Relaxed structures: PbSe

A uniaxial stress strained PbSe along [100]. Positive strain is tensile. The atoms and the rest of the lattice relaxed, so that the only stress is the imposed one.

PbSe (Cmcm), relaxed in LDA (GPAW):
{"group": "Cmcm", "cell": {"a": 4.2, "b": 11.623, "c": 4.353}, "sites": [["Pb", "4c", 0, 0.3745, 0.75], ["Se", "4c", 0, 0.1343, 0.75]]}

PbSe (Cmcm), -1.2% uniaxial strain along [100], relaxed in rev-vdW-DF2 (VASP):
{"group": "Cmcm", "cell": {"a": 4.23, "b": 11.975, "c": 4.507}, "sites": [["Pb", "4c", 0, 0.3714, 0.75], ["Se", "4c", 0, 0.1333, 0.75]]}

PbSe (Cmcm), -1.2% uniaxial strain along [100], relaxed in LDA (SIESTA):
{"group": "Cmcm", "cell": {"a": 4.16, "b": 11.71, "c": 4.462}, "sites": [["Pb", "4c", 0, 0.3745, 0.75], ["Se", "4c", 0, 0.1316, 0.75]]}

PbSe (Cmcm), +1.2% uniaxial strain along [100], relaxed in rev-vdW-DF2 (VASP):
{"group": "Cmcm", "cell": {"a": 4.333, "b": 11.998, "c": 4.439}, "sites": [["Pb", "4c", 0, 0.371, 0.75], ["Se", "4c", 0, 0.1342, 0.75]]}

PbSe (Cmcm), +1.2% uniaxial strain along [100], relaxed in LDA (SIESTA):
{"group": "Cmcm", "cell": {"a": 4.261, "b": 11.723, "c": 4.389}, "sites": [["Pb", "4c", 0, 0.3743, 0.75], ["Se", "4c", 0, 0.1326, 0.75]]}

PbSe (Cmcm), +2.4% uniaxial strain along [100], relaxed in rev-vdW-DF2 (VASP):
{"group": "Cmcm", "cell": {"a": 4.385, "b": 12.008, "c": 4.407}, "sites": [["Pb", "4c", 0, 0.3708, 0.75], ["Se", "4c", 0, 0.1346, 0.75]]}

PbSe (Cmcm), +2.4% uniaxial strain along [100], relaxed in LDA (GPAW):
{"group": "Cmcm", "cell": {"a": 4.3, "b": 11.631, "c": 4.286}, "sites": [["Pb", "4c", 0, 0.3741, 0.25], ["Se", "4c", 0, 0.1349, 0.25]]}

PbSe (Cmcm), +2.4% uniaxial strain along [100], relaxed in r2SCAN+rVV10 (VASP):
{"group": "Cmcm", "cell": {"a": 4.385, "b": 12.031, "c": 4.375}, "sites": [["Pb", "4c", 0, 0.3708, 0.25], ["Se", "4c", 0, 0.1378, 0.25]]}

PbSe (Cmcm), +2.4% uniaxial strain along [100], other dimensions held, relaxed in rev-vdW-DF2 (VASP):
{"group": "Cmcm", "cell": {"a": 4.385, "b": 11.987, "c": 4.473}, "sites": [["Pb", "4c", 0, 0.3703, 0.75], ["Se", "4c", 0, 0.1338, 0.75]]}

PbSe (Cmcm), +2.4% uniaxial strain along [100], other dimensions held, relaxed in LDA (SIESTA):
{"group": "Cmcm", "cell": {"a": 4.312, "b": 11.718, "c": 4.424}, "sites": [["Pb", "4c", 0, 0.3734, 0.75], ["Se", "4c", 0, 0.132, 0.75]]}
